Relaxed structures: Ta2SiGe

One point defect at a time was put into Ta2SiGe: Ge vacancy; Ta vacancy; Si interstitial. The perfect cell has 32 atoms. Its lattice was held, and the atoms relaxed.

A neutral Ge vacancy in Ta2SiGe (Imm2), 32-atom cell, relaxed in PBE:
{"group": "Fmm2", "cell": {"a": 12.925, "b": 16.164, "c": 10.154}, "sites": [["Ge", "4a", 0, 0, 0.3278], ["Ge", "8d", 0.2427, 0, 0.8238], ["Ge", "16e", 0.1235, 0.249, 0.5726], ["Si", "8b", 0.25, 0.25, 0.304], ["Si", "8c", 0, 0.2482, 0.3003], ["Si", "8d", 0.1214, 0, 0.0425], ["Si", "8d", 0.1269, 0, 0.5592], ["Ta", "8c", 0, 0.1168, 0.6409], ["Ta", "8c", 0, 0.1189, 0.1349], ["Ta", "16e", 0.1222, 0.1295, 0.8841], ["Ta", "16e", 0.1258, 0.1283, 0.3879], ["Ta", "16e", 0.2484, 0.1203, 0.1368]]}

A neutral Ta vacancy in Ta2SiGe (Imm2), 32-atom cell, relaxed in PBE:
31
Lattice="-5.0771 -6.4625 0.0001 5.0771 -6.4625 -0.0001 -5.0769 0 8.0819" pbc="T T T"
Ta 0.129 -9.718 0.083
Ta -4.979 -6.515 0.111
Ta 0.129 -6.438 0.083
Ta 0.098 -3.178 0.111
Si -0.783 -11.314 2.017
Ge -3.067 -9.786 2.004
Si -0.68 -8.078 1.977
Ge 2.094 -6.507 1.963
Ge -3.067 -6.371 2.004
Si -0.783 -4.842 2.017
Ge -2.983 -3.187 1.963
Si -0.801 -1.616 2.031
Ta 0.131 -6.484 3.934
Ta -4.947 -3.21 3.934
Ta -4.952 -9.694 3.963
Ta -2.407 -8.078 4.043
Ta -4.952 -6.462 3.963
Ta -2.422 -1.616 4.091
Ta -2.428 -11.295 4.203
Ta -2.428 -4.861 4.203
Si -3.23 -9.514 6.103
Ge -5.616 -8.078 6.091
Ge -0.765 -8.078 6.138
Si -3.23 -6.642 6.103
Si -8.371 -6.518 6.076
Ge -0.445 -4.893 6.065
Ge -5.522 -4.801 6.065
Si -3.294 -3.176 6.076
Ta -2.444 -4.899 7.929
Ta -7.521 -4.795 7.929
Ta -7.523 -8.078 8.046

A neutral Si interstitial in Ta2SiGe (Imm2), 32-atom cell, relaxed in PBE:
33
Lattice="-5.0771 -6.4625 0.0001 5.0771 -6.4625 -0.0001 -5.0769 0 8.0819" pbc="T T T"
Ta 0.15 -9.694 0.229
Ta 0.201 -6.484 0.294
Ta -4.876 -6.441 0.294
Ta 0.216 -3.231 0.275
Ge -2.904 -6.463 2.049
Ge 2.173 -6.462 2.049
Si -0.839 -4.832 2.036
Ge -2.956 -3.231 2.016
Si -0.839 -1.631 2.036
Si -0.838 -11.294 2.062
Ge -2.955 -9.694 2.081
Si -0.838 -8.093 2.062
Ta -4.876 -6.484 3.804
Ta 0.201 -6.441 3.804
Ta -4.862 -3.231 3.824
Ta -4.926 -9.694 3.866
Ta -2.372 -11.289 4.305
Ta -2.372 -8.099 4.305
Ta -2.414 -4.845 4.254
Ta -2.414 -1.618 4.254
Si -3.478 -9.694 6.09
Ge -5.636 -8.344 6.089
Ge -0.81 -7.123 6.09
Si -8.534 -6.493 6.09
Si -3.457 -6.432 6.09
Ge -5.887 -5.802 6.09
Ge -0.559 -4.581 6.088
Si -6.105 -3.231 6.091
Si -3.531 -3.231 6.09
Ta -7.49 -8.08 7.925
Ta -2.373 -8.099 7.875
Ta -7.45 -4.826 7.875
Ta -2.413 -4.845 7.925
